Crystal record: NbZrTa2Si2 (I4mm)

NbZrTa2Si2 was built from HfZrTa2Si2 (I4mm) by replacing Hf by Nb.

Structure relaxed by r2SCAN in our DFT code. Relaxed separately: the hybrid HSE06 (our DFT code), PBEsol (our DFT code) and the machine-learned potential PET-OMAD-S.

Computing times, on virtual CPUs of a shared AMD EPYC server
Method | k-points | One run
r2SCAN (our DFT code) | 10×10×10 | 77 s on 1 CPU
r2SCAN (VASP) | 10×10×10 | not given
PBEsol (our DFT code) | 10×10×10 | 46 s on 1 CPU
TM (VASP) | 10×10×10 | not given
r2SCAN+SOC (our DFT code) | 10×10×10 | 2.5 min on 1 CPU
HSE06 (our DFT code) | 8×8×8 | 1.7 min on 6 CPUs
PET-OMAD-S | n/a | under 1 s on 1 CPU
PBEsol+DMFT (w2dynamics) | 10×10×10 | not given
One run is the wall time to compute the 6-atom cell from scratch, at fixed geometry with those k-points, plus any analysis of its bands, orbitals and charges, which differs between methods. DMFT's k-points and times are for primitive cells, which can have fewer atoms, and one run covers its bands and all the iterations of its loop.

HSE06 tends to make a metal's bands too wide and its moments too large, so a GGA is often nearer to measurement. The density of states is a broadened average over interpolated bands, and can be 20% or more from the value at the Fermi level itself.

Formation energy (eV/atom): r2SCAN gives −0.636, HSE06 gives −0.693, PBEsol gives −0.629, PET-OMAD-S gives −0.644
Volume per atom (Å³): r2SCAN gives 17.41, HSE06 gives 17.32, PBEsol gives 17.07, PET-OMAD-S gives 17.08
Bulk modulus (GPa): HSE06 gives 184, PBEsol gives 182
Density of states at E_F (states/eV per atom): r2SCAN gives 0.33, HSE06 gives 0.28, PBEsol gives 0.38
Shear modulus (GPa): HSE06 gives 87, PBEsol gives 78
Highest phonon at Γ (cm⁻¹): r2SCAN gives 397, HSE06 gives 407, PBEsol gives 398, PET-OMAD-S gives 380

It has no band gap in r2SCAN, and the states at the Fermi level are mainly Ta d, Nb d and Zr d. It has none in HSE06 either. Dynamical mean-field theory (PBEsol+DMFT in w2dynamics; U = 3 eV and J = 0.48 eV on Nb d) describes the paramagnet at 600 K. Such results depend on U and J. The paramagnet is a Fermi liquid. It has a mass enhancement of 1.0 and no large unscreened d moment.

At 0 K, r2SCAN finds no imaginary vibration at the zone centre, though PET-OMAD-S finds almost no stiffness against one strain.

The crystal is tetragonal (I4mm). Its primitive cell in fractional coordinates:
a, b, c = 3.799, 3.799, 7.72 Å; α, β, γ = 104.24°, 75.76°, 90°
Si 0.5421 0.4579 0.9157
Si 0.8112 0.1888 0.3775
Zr 0.3551 0.6449 0.2899
Nb 0.0018 0.9982 0.9964
Ta 0.6761 0.8239 0.6478
Ta 0.1761 0.3239 0.6478